TaNb3P4 (P1)

TaNb3P4 was derived from TaNb3P4 (Cm; itself made from NbP by substitution) by rearranging the Nb and Ta atoms into a pattern of space group P1.

How was it computed?
The geometry is from PBE (VASP, 450 eV cutoff). Values from the machine-learned potential MACE-MPA-0 follow a separate relaxation.

Computing times, on virtual CPUs of a shared server
Method | k-points | One run
PBE (VASP) | 4×5×4 | 3.9 min on 6 CPUs
HSEsol (VASP) | 3×3×2 | 14 min on 16 CPUs
MACE-MPA-0 | n/a | under 1 s on 1 CPU
One run is the wall time to compute the 16-atom cell from scratch, at fixed geometry with those k-points, plus any analysis of its bands, orbitals and charges, which differs between methods.

The formation energy's elemental references include orthorhombic P.

Where are the atoms?
Triclinic, P1 (No. 1), with a = 6.183 Å, b = 6.682 Å, c = 7.471 Å, α = 63.4°, β = 68.7°, γ = 74.3°
P (0.835, 0.521, 0.041), (0.835, 0.021, 0.041), (0.335, 0.208, 0.916), (0.335, 0.708, 0.916), (0.835, 0.271, 0.541), (0.835, 0.770, 0.541), (0.335, 0.458, 0.416), (0.336, 0.958, 0.416)
Nb (0.000, 0.625, 0.250), (0.000, 0.124, 0.250), (0.501, 0.313, 0.124), (0.001, 0.875, 0.749), (0.501, 0.062, 0.626), (0.501, 0.563, 0.625)
Ta (0.500, 0.813, 0.125), (0.001, 0.375, 0.750)

Ta has 6 P at 2.54 to 2.55 Å; Nb has 6 P at 2.54 to 2.55 Å.

What is known of its stability?
At 0 K, MACE-MPA-0 finds no imaginary vibration in a supercell of 64 atoms.

What does the calculation predict?
Property | PBE | MACE-MPA-0
Formation energy (eV/atom) | −1.015 | −0.948
Volume per atom (Å³) | 15.95 | 15.52
Bulk modulus (GPa) | n/a | 207

It has no band gap in PBE. mBJ in the program VASP has no result, as it failed a test of convergence.